Relaxed structures: LaY3Pt4Bi4

Biaxial strain was applied to LaY3Pt4Bi4 in the (001) plane. Positive strain is tensile. Indices refer to the conventional cell of the ordered crystal (Cm). On the cubic axes of the simpler crystal in which Y and La aren't told apart, (001) is of the type {311}. The atoms and the rest of the lattice relaxed, so that the only stress is the imposed one.

LaY3Pt4Bi4 (Cm), -1.2% biaxial strain in the (001) plane, relaxed in PBEsol (VASP):
{"group": "Cm", "cell": {"a": 15.537, "b": 4.684, "c": 8.295, "beta": 99.88}, "sites": [["Bi", "2a", 0.001, 0, 0.0026], ["Bi", "2a", 0.003, 0.5, 0.497], ["Bi", "2a", 0.2482, 0.5, 0.2458], ["Bi", "2a", 0.2496, 0, 0.7533], ["La", "2a", 0.3747, 0.5, 0.6254], ["Pt", "2a", 0.0622, 0.5, 0.187], ["Pt", "2a", 0.0659, 0, 0.6884], ["Pt", "2a", 0.3106, 0, 0.4292], ["Pt", "2a", 0.3114, 0.5, 0.9435], ["Y", "2a", 0.1242, 0.5, 0.8763], ["Y", "2a", 0.1249, 0, 0.3752], ["Y", "2a", 0.3745, 0, 0.1262]]}

LaY3Pt4Bi4 (Cm), +1.2% biaxial strain in the (001) plane, relaxed in PBEsol (VASP):
{"group": "Cm", "cell": {"a": 15.914, "b": 4.798, "c": 8.129, "beta": 100.15}, "sites": [["Bi", "2a", 0.2511, 0.5, 0.2465], ["Bi", "2a", 0.253, 0, 0.7529], ["Bi", "2a", 0.4977, 0, 0.5011], ["Bi", "2a", 0.4994, 0.5, 0.9958], ["La", "2a", 0.1244, 0, 0.3763], ["Pt", "2a", 0.1884, 0, 0.0565], ["Pt", "2a", 0.1905, 0.5, 0.5703], ["Pt", "2a", 0.4338, 0.5, 0.3106], ["Pt", "2a", 0.4379, 0, 0.8131], ["Y", "2a", 0.1248, 0.5, 0.8755], ["Y", "2a", 0.3745, 0.5, 0.626], ["Y", "2a", 0.3746, 0, 0.1254]]}

LaY3Pt4Bi4 (Cm), +2.4% biaxial strain in the (001) plane, relaxed in PBEsol (VASP):
{"group": "Cm", "cell": {"a": 16.103, "b": 4.855, "c": 8.049, "beta": 100.24}, "sites": [["Bi", "2a", 0.2515, 0.5, 0.246], ["Bi", "2a", 0.2537, 0, 0.7522], ["Bi", "2a", 0.498, 0, 0.5001], ["Bi", "2a", 0.4995, 0.5, 0.9949], ["La", "2a", 0.124, 0, 0.3773], ["Pt", "2a", 0.1883, 0, 0.0565], ["Pt", "2a", 0.1911, 0.5, 0.5702], ["Pt", "2a", 0.4337, 0.5, 0.3103], ["Pt", "2a", 0.4378, 0, 0.8132], ["Y", "2a", 0.1244, 0.5, 0.8763], ["Y", "2a", 0.374, 0, 0.1265], ["Y", "2a", 0.3741, 0.5, 0.6266]]}

LaY3Pt4Bi4 (Cm), +2.4% biaxial strain in the (001) plane, other dimensions held, relaxed in PBEsol (VASP):
{"group": "Cm", "cell": {"a": 16.103, "b": 4.855, "c": 8.217, "beta": 100.27}, "sites": [["Bi", "2a", 0.2512, 0.5, 0.2464], ["Bi", "2a", 0.253, 0, 0.7532], ["Bi", "2a", 0.4975, 0, 0.5013], ["Bi", "2a", 0.4993, 0.5, 0.9958], ["La", "2a", 0.1245, 0, 0.3763], ["Pt", "2a", 0.1885, 0, 0.0563], ["Pt", "2a", 0.1908, 0.5, 0.5708], ["Pt", "2a", 0.4336, 0.5, 0.3105], ["Pt", "2a", 0.4378, 0, 0.813], ["Y", "2a", 0.1249, 0.5, 0.8753], ["Y", "2a", 0.3745, 0.5, 0.6259], ["Y", "2a", 0.3745, 0, 0.1253]]}
